Relaxed structures: ZrHfGe2Si2

A uniaxial stress strained ZrHfGe2Si2 along [001]. Positive strain is tensile. Indices refer to the conventional cell of the ordered crystal (C2). The atoms and the rest of the lattice relaxed, so that the only stress is the imposed one.

ZrHfGe2Si2 (C2), -0.75% uniaxial strain along [001], relaxed in PBEsol (VASP):
{"group": "C2", "cell": {"a": 5.107, "b": 8.716, "c": 5.135, "beta": 119.27}, "sites": [["Ge", "2a", 0, 0.8383, 0], ["Ge", "2b", 0, 0.9119, 0.5], ["Hf", "2a", 0, 0.5003, 0], ["Si", "2a", 0, 0.1558, 0], ["Si", "2b", 0, 0.5938, 0.5], ["Zr", "2b", 0, 0.2499, 0.5]]}

ZrHfGe2Si2 (C2), -1.5% uniaxial strain along [001], relaxed in PBEsol (VASP):
{"group": "C2", "cell": {"a": 5.104, "b": 8.723, "c": 5.096, "beta": 118.95}, "sites": [["Ge", "2a", 0, 0.8372, 0], ["Ge", "2b", 0, 0.913, 0.5], ["Hf", "2a", 0, 0.4995, 0], ["Si", "2a", 0, 0.1551, 0], ["Si", "2b", 0, 0.5945, 0.5], ["Zr", "2b", 0, 0.2507, 0.5]]}

ZrHfGe2Si2 (C2), -2.25% uniaxial strain along [001], relaxed in PBEsol (VASP):
{"group": "C2", "cell": {"a": 5.102, "b": 8.728, "c": 5.057, "beta": 118.62}, "sites": [["Ge", "2a", 0, 0.8361, 0], ["Ge", "2b", 0, 0.9141, 0.5], ["Hf", "2a", 0, 0.4986, 0], ["Si", "2a", 0, 0.1543, 0], ["Si", "2b", 0, 0.5953, 0.5], ["Zr", "2b", 0, 0.2516, 0.5]]}

ZrHfGe2Si2 (C2), -2.25% uniaxial strain along [001], other dimensions held, relaxed in PBEsol (VASP):
{"group": "C2", "cell": {"a": 5.083, "b": 8.71, "c": 5.057, "beta": 119.02}, "sites": [["Ge", "2a", 0, 0.8369, 0], ["Ge", "2b", 0, 0.9133, 0.5], ["Hf", "2a", 0, 0.4994, 0], ["Si", "2a", 0, 0.1549, 0], ["Si", "2b", 0, 0.5947, 0.5], ["Zr", "2b", 0, 0.2508, 0.5]]}
